Monoclinic Hg2Mg3Se3Te2 from first principles

This crystal was derived from Hg2Zn3Se3Te2 (Cm; itself made from ZnSe by substitution) by replacing Zn by Mg.

We optimised the atoms and lattice with plane-wave HSE06 in VASP, keeping the symmetry. For comparison we relaxed it with r2SCAN (VASP), the machine-learned potential MACE-MPA-0 and PBEsol (VASP).

Computing times, on virtual CPUs of a shared Intel Xeon server
Method | k-points | One run
HSE06 (VASP) | 3×3×3 | 3.1 min on 8 CPUs
PBEsol (VASP) | 6×6×6 | 3.2 min on 2 CPUs
r2SCAN (VASP) | 6×6×6 | 4.1 min on 8 CPUs
MACE-MPA-0 | n/a | under 1 s on 1 CPU
One run is the wall time to compute the 10-atom cell from scratch, at fixed geometry with those k-points, plus any analysis of its bands, orbitals and charges, which differs between methods. Semilocal runs correct the energies, forces and stresses of HSE06 (VASP) for a coarse k-mesh, and a single run's time leaves them out.

Spin-orbit coupling is left out of the properties listed below, though the crystal holds Hg and Te. The HSE06 k-mesh is coarse, which can put its gap about 0.1 eV off.

The crystal is monoclinic (Cm). Its primitive cell in POSCAR format:
Hg2Mg3Se3Te2
1.0
0 -4.42 0
-7.3295 2.21 0.0104
-1.9857 2.21 -9.2941
Mg Se Te Hg
3 3 2 2
Direct
0.9898 0.9805 0.9991
0.2127 0.6161 0.8092
0.8094 0.4203 0.1985
0.7995 0.6495 0.9496
0.1991 0.8376 0.5606
0.393 0.4511 0.3349
0.0036 0.2573 0.7499
0.6036 0.0544 0.1527
0.3908 0.1975 0.584
0.5986 0.7857 0.4115

Property | HSE06 | r2SCAN | MACE-MPA-0 | PBEsol
Band gap (eV) | 1.43 | 1.03 | n/a | 0.61
Formation energy (eV/atom) | −0.854 | −0.847 | −0.730 | −0.682
Volume per atom (Å³) | 30.12 | 30.13 | 31.31 | 29.75
Bulk modulus (GPa) | n/a | n/a | 37 | n/a
Harmonic-mean electron mass (m_e) | n/a | 0.138 | n/a | 0.093

In HSE06 the gap is nearly direct.

At 0 K, MACE-MPA-0 finds no imaginary vibration in a supercell of 80 atoms.